Computed properties of BaMnP (P4/nmm)

The starting structure is a calculated one from the Alexandria database (agm001061731).

Structure relaxed by PBEsol in our DFT code. Also run on that structure: the hybrid HSE06 (our DFT code) and r2SCAN (VASP). Relaxed separately: the machine-learned potential SevenNet-l3i5.

Computing times, on virtual CPUs of a shared AMD EPYC server
Method | k-points | One run
PBEsol (our DFT code) | 9×9×4 | 55 s on 1 CPU
r2SCAN (VASP) | 9×9×4 | not given
MS1 (VASP) | 9×9×4 | not given
HSE03 (our DFT code) | 9×9×4 | 64 s on 8 CPUs
HSE06 (our DFT code) | 9×9×4 | 89 s on 8 CPUs
SevenNet-l3i5 | n/a | under 1 s on 1 CPU
PBEsol+DMFT (w2dynamics) | 10×10×4 | not given
One run is the wall time to compute the 6-atom cell from scratch, at fixed geometry with those k-points, plus any analysis of its bands, orbitals and charges, which differs between methods. DMFT's k-points and times are for primitive cells, which can have fewer atoms, and one run covers its bands and all the iterations of its loop.

The formation energy's elemental references include antiferromagnetic fcc Mn and orthorhombic P. HSE06 tends to make a metal's bands too wide and its moments too large, so a GGA is often nearer to measurement. The density of states is a broadened average over interpolated bands, and can be 20% or more from the value at the Fermi level itself. The spins were started parallel, and another order may lie lower.

The crystal is tetragonal (P4/nmm). Its primitive cell in POSCAR format:
BaMnP
1.0
3.7699 0 0
0 3.7699 0
0 0 10.1704
P Mn Ba
2 2 2
Direct
0.5 0 0.8738
0 0.5 0.1262
0 0 0
0.5 0.5 0
0.5 0 0.2894
0 0.5 0.7106

At 0 K, PBEsol finds no imaginary vibration at the zone centre, though SevenNet-l3i5 finds almost no stiffness against one strain.

Property | Method and value
Formation energy (eV/atom) | PBEsol gives −0.779, SevenNet-l3i5 gives −0.656
Spin moment per atom (μB) | PBEsol gives 0.52, HSE06 gives 0.70, r2SCAN gives 0.60
Volume per atom (Å³) | PBEsol gives 24.09, SevenNet-l3i5 gives 25.25
Bulk modulus (GPa) | PBEsol gives 36
Density of states at E_F (states/eV per atom) | PBEsol gives 0.66, HSE06 gives 0.41, r2SCAN gives 0.55
Shear modulus (GPa) | PBEsol gives 17
Highest phonon at Γ (cm⁻¹) | PBEsol gives 390, SevenNet-l3i5 gives 357

It has no band gap in PBEsol. It has none in HSE03 or HSE06 either. Dynamical mean-field theory (PBEsol+DMFT in w2dynamics; U = 6 eV and J = 0.76 eV on Mn d; a static U of 2 eV on P p) describes the paramagnet at 600 K. Such results depend on U and J, and some true Mott insulators stay metals. The paramagnet is a metal whose quasiparticles are damped, so its mass enhancement is rough. It has a mass enhancement of 3.3 and unscreened d moments of up to 1.7 μB.